Relaxed structures: BaAg2Ge2

In BaAg2Ge2, every Ag atom was replaced by Al, Rh or Cd. Each began in the structure of BaAg2Ge2, and the atoms and the lattice relaxed within its symmetry.

BaAg2Ge2 (I4/mmm), relaxed in PBEsol (our DFT code):
{"group": "I4/mmm", "cell": {"a": 4.562, "c": 10.627}, "sites": [["Ag", "4d", 0, 0.5, 0.25], ["Ba", "2a", 0, 0, 0], ["Ge", "4e", 0, 0, 0.3809]]}

BaAg2Ge2 (I4/mmm), relaxed in WC (Quantum ESPRESSO):
{"group": "I4/mmm", "cell": {"a": 4.572, "c": 10.643}, "sites": [["Ag", "4d", 0, 0.5, 0.25], ["Ba", "2a", 0, 0, 0], ["Ge", "4e", 0, 0, 0.3809]]}

BaAg2Ge2 (I4/mmm), relaxed in BEEF-vdW (VASP):
{"group": "I4/mmm", "cell": {"a": 4.707, "c": 10.933}, "sites": [["Ag", "4d", 0, 0.5, 0.25], ["Ba", "2a", 0, 0, 0], ["Ge", "4e", 0, 0, 0.3843]]}

BaAl2Ge2 (I4/mmm), relaxed in PBEsol (our DFT code):
{"group": "I4/mmm", "cell": {"a": 4.229, "c": 12.606}, "sites": [["Al", "4d", 0, 0.5, 0.25], ["Ba", "2a", 0, 0, 0], ["Ge", "4e", 0, 0, 0.3697]]}

BaAl2Ge2 (I4/mmm), relaxed in WC (Quantum ESPRESSO):
{"group": "I4/mmm", "cell": {"a": 4.223, "c": 12.744}, "sites": [["Al", "4d", 0, 0.5, 0.25], ["Ba", "2a", 0, 0, 0], ["Ge", "4e", 0, 0, 0.3688]]}

BaAl2Ge2 (I4/mmm), relaxed in BEEF-vdW (VASP) (doubtful: it relaxed to a cell whose proportions differ from the given one's by over 8%):
{"group": "I4/mmm", "cell": {"a": 4.194, "c": 13.716}, "sites": [["Al", "4d", 0, 0.5, 0.25], ["Ba", "2a", 0, 0, 0], ["Ge", "4e", 0, 0, 0.3643]]}

BaAl2Ge2 (I4/mmm), relaxed in r2SCAN (GPAW) (doubtful: it relaxed to a cell whose proportions differ from the given one's by over 8%):
{"group": "I4/mmm", "cell": {"a": 4.159, "c": 13.863}, "sites": [["Al", "4d", 0, 0.5, 0.25], ["Ba", "2a", 0, 0, 0], ["Ge", "4e", 0, 0, 0.3615]]}

BaRh2Ge2 (I4/mmm), relaxed in WC (Quantum ESPRESSO):
{"group": "I4/mmm", "cell": {"a": 4.179, "c": 11.792}, "sites": [["Ba", "2a", 0, 0, 0], ["Ge", "4e", 0, 0, 0.356], ["Rh", "4d", 0, 0.5, 0.25]]}

BaRh2Ge2 (I4/mmm), relaxed in r2SCAN (GPAW):
{"group": "I4/mmm", "cell": {"a": 4.195, "c": 12.271}, "sites": [["Ba", "2a", 0, 0, 0], ["Ge", "4e", 0, 0, 0.3508], ["Rh", "4d", 0, 0.5, 0.25]]}

BaCd2Ge2 (I4/mmm), relaxed in PBEsol (our DFT code):
{"group": "I4/mmm", "cell": {"a": 4.647, "c": 11.244}, "sites": [["Ba", "2a", 0, 0, 0], ["Cd", "4d", 0, 0.5, 0.25], ["Ge", "4e", 0, 0, 0.3867]]}

BaCd2Ge2 (I4/mmm), relaxed in WC (Quantum ESPRESSO):
{"group": "I4/mmm", "cell": {"a": 4.638, "c": 11.297}, "sites": [["Ba", "2a", 0, 0, 0], ["Cd", "4d", 0, 0.5, 0.25], ["Ge", "4e", 0, 0, 0.3873]]}

BaCd2Ge2 (I4/mmm), relaxed in BEEF-vdW (VASP):
{"group": "I4/mmm", "cell": {"a": 4.759, "c": 11.777}, "sites": [["Ba", "2a", 0, 0, 0], ["Cd", "4d", 0, 0.5, 0.25], ["Ge", "4e", 0, 0, 0.3895]]}

BaCd2Ge2 (I4/mmm), relaxed in r2SCAN (GPAW):
{"group": "I4/mmm", "cell": {"a": 4.723, "c": 11.275}, "sites": [["Ba", "2a", 0, 0, 0], ["Cd", "4d", 0, 0.5, 0.25], ["Ge", "4e", 0, 0, 0.3863]]}

BaRh2Ge2 (I4/mmm), held on the lattice of BaAg2Ge2, relaxed in PBEsol (our DFT code):
{"group": "I4/mmm", "cell": {"a": 4.562, "c": 10.627}, "sites": [["Ba", "2a", 0, 0, 0], ["Ge", "4e", 0, 0, 0.3474], ["Rh", "4d", 0, 0.5, 0.25]]}

BaRh2Ge2 (I4/mmm), held on the lattice of BaAg2Ge2, relaxed in WC (Quantum ESPRESSO):
{"group": "I4/mmm", "cell": {"a": 4.572, "c": 10.644}, "sites": [["Ba", "2a", 0, 0, 0], ["Ge", "4e", 0, 0, 0.3472], ["Rh", "4d", 0, 0.5, 0.25]]}

BaRh2Ge2 (I4/mmm), held on the lattice of BaAg2Ge2, relaxed in BEEF-vdW (VASP):
{"group": "I4/mmm", "cell": {"a": 4.706, "c": 10.935}, "sites": [["Ba", "2a", 0, 0, 0], ["Ge", "4e", 0, 0, 0.342], ["Rh", "4d", 0, 0.5, 0.25]]}

BaRh2Ge2 (I4/mmm), held on the lattice of BaAg2Ge2, relaxed in r2SCAN (GPAW):
{"group": "I4/mmm", "cell": {"a": 4.634, "c": 10.731}, "sites": [["Ba", "2a", 0, 0, 0], ["Ge", "4e", 0, 0, 0.3424], ["Rh", "4d", 0, 0.5, 0.25]]}
